Relaxed structures: In2GaAlP4

In In2GaAlP4, every P atom was replaced by N, As or Sb. Each began in the structure of In2GaAlP4, and the atoms and the lattice relaxed within its symmetry.

In2GaAlP4 (P3m1), relaxed in PBEsol (VASP):
{"group": "P3m1", "cell": {"a": 3.994, "c": 13.181}, "sites": [["Al", "1a", 0, 0, 0.4937], ["Ga", "1b", "1/3", "2/3", 0.2568], ["In", "1a", 0, 0, 0.0061], ["In", "1b", "1/3", "2/3", 0.7419], ["P", "1a", 0, 0, 0.313], ["P", "1a", 0, 0, 0.8141], ["P", "1b", "1/3", "2/3", 0.0779], ["P", "1b", "1/3", "2/3", 0.5486]]}

In2GaAlP4 (P3m1), relaxed in r2SCAN+D3(BJ) (VASP):
{"group": "P3m1", "cell": {"a": 3.987, "c": 13.18}, "sites": [["Al", "1a", 0, 0, 0.4934], ["Ga", "1b", "1/3", "2/3", 0.2568], ["In", "1a", 0, 0, 0.0061], ["In", "1b", "1/3", "2/3", 0.7416], ["P", "1a", 0, 0, 0.3134], ["P", "1a", 0, 0, 0.8142], ["P", "1b", "1/3", "2/3", 0.0783], ["P", "1b", "1/3", "2/3", 0.5482]]}

In2GaAlN4 (P3m1), relaxed in PBEsol (VASP):
{"group": "P3m1", "cell": {"a": 3.333, "c": 10.94}, "sites": [["Al", "1a", 0, 0, 0.4889], ["Ga", "1b", "1/3", "2/3", 0.2616], ["In", "1a", 0, 0, 0.0102], ["In", "1b", "1/3", "2/3", 0.7373], ["N", "1a", 0, 0, 0.3164], ["N", "1a", 0, 0, 0.8143], ["N", "1b", "1/3", "2/3", 0.0857], ["N", "1b", "1/3", "2/3", 0.5376]]}

In2GaAlAs4 (P3m1), relaxed in PBEsol (VASP):
{"group": "P3m1", "cell": {"a": 4.147, "c": 13.687}, "sites": [["Al", "1a", 0, 0, 0.4942], ["As", "1a", 0, 0, 0.3131], ["As", "1a", 0, 0, 0.8139], ["As", "1b", "1/3", "2/3", 0.0771], ["As", "1b", "1/3", "2/3", 0.5492], ["Ga", "1b", "1/3", "2/3", 0.2567], ["In", "1a", 0, 0, 0.0057], ["In", "1b", "1/3", "2/3", 0.7421]]}

In2GaAlSb4 (P3m1), relaxed in PBEsol (VASP):
{"group": "P3m1", "cell": {"a": 4.465, "c": 14.718}, "sites": [["Al", "1a", 0, 0, 0.4949], ["Ga", "1b", "1/3", "2/3", 0.2559], ["In", "1a", 0, 0, 0.005], ["In", "1b", "1/3", "2/3", 0.7434], ["Sb", "1a", 0, 0, 0.3121], ["Sb", "1a", 0, 0, 0.8139], ["Sb", "1b", "1/3", "2/3", 0.0752], ["Sb", "1b", "1/3", "2/3", 0.5516]]}

In2GaAlSb4 (P3m1), relaxed in r2SCAN+D3(BJ) (VASP):
{"group": "P3m1", "cell": {"a": 4.457, "c": 14.73}, "sites": [["Al", "1a", 0, 0, 0.4948], ["Ga", "1b", "1/3", "2/3", 0.2555], ["In", "1a", 0, 0, 0.0049], ["In", "1b", "1/3", "2/3", 0.7433], ["Sb", "1a", 0, 0, 0.3127], ["Sb", "1a", 0, 0, 0.814], ["Sb", "1b", "1/3", "2/3", 0.0754], ["Sb", "1b", "1/3", "2/3", 0.5514]]}

In2GaAlAs4 (P3m1), held on the lattice of In2GaAlP4, relaxed in PBEsol (VASP):
{"group": "P3m1", "cell": {"a": 3.994, "c": 13.181}, "sites": [["Al", "1a", 0, 0, 0.4947], ["As", "1a", 0, 0, 0.3132], ["As", "1a", 0, 0, 0.8141], ["As", "1b", "1/3", "2/3", 0.0785], ["As", "1b", "1/3", "2/3", 0.5479], ["Ga", "1b", "1/3", "2/3", 0.258], ["In", "1a", 0, 0, 0.0051], ["In", "1b", "1/3", "2/3", 0.7404]]}
